Relaxed structures: AgSnBi

The amount of Au in AgSnBi was varied, by putting it in place of one Ag atom in cells of 24 and 12 atoms. In each cell the atoms and the lattice relaxed.

AgSnBi (F-43m), relaxed in vdW-DF3-opt2 (Quantum ESPRESSO):
{"group": "F-43m", "cell": {"a": 6.89}, "sites": [["Ag", "4a", 0, 0, 0], ["Bi", "4d", 0.25, 0.25, 0.75], ["Sn", "4c", 0.25, 0.25, 0.25]]}

AgSnBi (F-43m), relaxed in BLYP (Quantum ESPRESSO):
{"group": "F-43m", "cell": {"a": 7.135}, "sites": [["Ag", "4a", 0, 0, 0], ["Bi", "4d", 0.25, 0.25, 0.75], ["Sn", "4c", 0.25, 0.25, 0.25]]}

AgSnBi (F-43m), relaxed in LAK (VASP):
{"group": "F-43m", "cell": {"a": 7.148}, "sites": [["Ag", "4a", 0, 0, 0], ["Bi", "4d", 0.25, 0.25, 0.75], ["Sn", "4c", 0.25, 0.25, 0.25]]}

Au substituting for Ag in AgSnBi (F-43m), 12.5% Au, relaxed in r2SCAN (VASP):
{"group": "F-43m", "cell": {"a": 13.807}, "sites": [["Ag", "4b", 0, 0, 0.5], ["Ag", "24g", 0.0002, 0.25, 0.25], ["Au", "4a", 0, 0, 0], ["Bi", "16e", 0.1247, 0.1247, 0.3753], ["Bi", "16e", 0.1251, 0.1251, 0.8749], ["Sn", "16e", 0.1236, 0.1236, 0.1236], ["Sn", "16e", 0.1242, 0.1242, 0.6242]]}

Au substituting for Ag in AgSnBi (F-43m), 12.5% Au, relaxed in PBEsol (VASP):
{"group": "F-43m", "cell": {"a": 13.659}, "sites": [["Ag", "4b", 0, 0, 0.5], ["Ag", "24g", 0.0001, 0.25, 0.25], ["Au", "4a", 0, 0, 0], ["Bi", "16e", 0.1249, 0.1249, 0.3751], ["Bi", "16e", 0.1252, 0.1252, 0.8748], ["Sn", "16e", 0.1242, 0.1242, 0.1242], ["Sn", "16e", 0.1245, 0.1245, 0.6245]]}

Au substituting for Ag in AgSnBi (F-43m), 12.5% Au, relaxed in vdW-DF3-opt2 (Quantum ESPRESSO):
{"group": "F-43m", "cell": {"a": 13.778}, "sites": [["Ag", "4b", 0, 0, 0.5], ["Ag", "24g", 0.0001, 0.25, 0.25], ["Au", "4a", 0, 0, 0], ["Bi", "16e", 0.1248, 0.1248, 0.3752], ["Bi", "16e", 0.1252, 0.1252, 0.8748], ["Sn", "16e", 0.1241, 0.1241, 0.1241], ["Sn", "16e", 0.1245, 0.1245, 0.6245]]}

Au substituting for Ag in AgSnBi (F-43m), 12.5% Au, relaxed in LAK (VASP):
{"group": "F-43m", "cell": {"a": 14.317}, "sites": [["Ag", "4b", 0, 0, 0.5], ["Ag", "24g", 0.0001, 0.25, 0.25], ["Au", "4a", 0, 0, 0], ["Bi", "16e", 0.1228, 0.1228, 0.3772], ["Bi", "16e", 0.1234, 0.1234, 0.8766], ["Sn", "16e", 0.1193, 0.1193, 0.1193], ["Sn", "16e", 0.1208, 0.1208, 0.6208]]}

Au substituting for Ag in AgSnBi (F-43m), 25% Au, relaxed in r2SCAN (VASP):
{"group": "P-43m", "cell": {"a": 6.902}, "sites": [["Ag", "3c", 0, 0.5, 0.5], ["Au", "1a", 0, 0, 0], ["Bi", "4e", 0.2489, 0.2489, 0.2489], ["Sn", "4e", 0.2462, 0.2462, 0.7538]]}

Au substituting for Ag in AgSnBi (F-43m), 25% Au, relaxed in PBEsol (VASP):
{"group": "P-43m", "cell": {"a": 6.83}, "sites": [["Ag", "3c", 0, 0.5, 0.5], ["Au", "1a", 0, 0, 0], ["Bi", "4e", 0.2495, 0.2495, 0.2495], ["Sn", "4e", 0.2476, 0.2476, 0.7524]]}

Au substituting for Ag in AgSnBi (F-43m), 25% Au, relaxed in vdW-DF3-opt2 (Quantum ESPRESSO):
{"group": "P-43m", "cell": {"a": 6.889}, "sites": [["Ag", "3c", 0, 0.5, 0.5], ["Au", "1a", 0, 0, 0], ["Bi", "4e", 0.2495, 0.2495, 0.2495], ["Sn", "4e", 0.2475, 0.2475, 0.7525]]}

Au substituting for Ag in AgSnBi (F-43m), 25% Au, relaxed in BLYP (Quantum ESPRESSO):
{"group": "P-43m", "cell": {"a": 7.132}, "sites": [["Ag", "3c", 0, 0.5, 0.5], ["Au", "1a", 0, 0, 0], ["Bi", "4e", 0.2488, 0.2488, 0.2488], ["Sn", "4e", 0.2457, 0.2457, 0.7543]]}

Au substituting for Ag in AgSnBi (F-43m), 25% Au, relaxed in LAK (VASP):
{"group": "P-43m", "cell": {"a": 7.152}, "sites": [["Ag", "3c", 0, 0.5, 0.5], ["Au", "1a", 0, 0, 0], ["Bi", "4e", 0.2455, 0.2455, 0.2455], ["Sn", "4e", 0.2388, 0.2388, 0.7612]]}
